Crystal record: ScGeTe4 (Cmc21)

The starting structure is a calculated one from the Alexandria database (agm002184509).

We optimised the atoms and lattice with plane-wave r2SCAN+rVV10 in VASP, keeping the symmetry. We then ran LDA (GPAW) on the result. For comparison we relaxed it with rev-vdW-DF2 (VASP).

Computing times, on virtual CPUs of a shared Intel Xeon server
Method | k-points | One run
r2SCAN+rVV10 (VASP) | 8×8×3 | not given
rev-vdW-DF2 (VASP) | 8×8×3 | not given
LDA (GPAW) | 8×8×3 | 3.4 min on 4 CPUs
v2-sregTM (VASP) | 8×8×3 | not given
One run is the wall time to compute the 12-atom cell from scratch, at fixed geometry with those k-points, plus any analysis of its bands, orbitals and charges, which differs between methods.

The density of states is a broadened average over interpolated bands, and can be 20% or more from the value at the Fermi level itself.

The crystal is orthorhombic (Cmc21). Its primitive cell in extended XYZ format, in Å:
12
Lattice="-3.9524 0 0 -1.9762 8.0356 0 0 0 -11.2603" pbc="T T T"
Sc -3.952 2.544 -0.001
Sc -1.976 5.492 -5.631
Ge -3.952 4.373 -8.852
Ge -1.976 3.663 -3.222
Te -3.952 1.859 -2.905
Te -1.976 6.176 -8.535
Te -3.952 3.43 -6.352
Te -1.976 4.605 -0.721
Te -3.952 6.403 -3.417
Te -1.976 1.632 -9.047
Te -3.952 7.733 -5.793
Te -1.976 0.303 -0.163

Formation energy (eV/atom): r2SCAN+rVV10 gives −0.571, rev-vdW-DF2 gives −0.507
Volume per atom (Å³): r2SCAN+rVV10 gives 29.80, rev-vdW-DF2 gives 29.21
Density of states within 0.4 eV of E_F (states/eV per atom): r2SCAN+rVV10 gives 0.39, rev-vdW-DF2 gives 0.44, LDA gives 0.44

It has no band gap in r2SCAN+rVV10, and the states at the Fermi level are mainly Te p.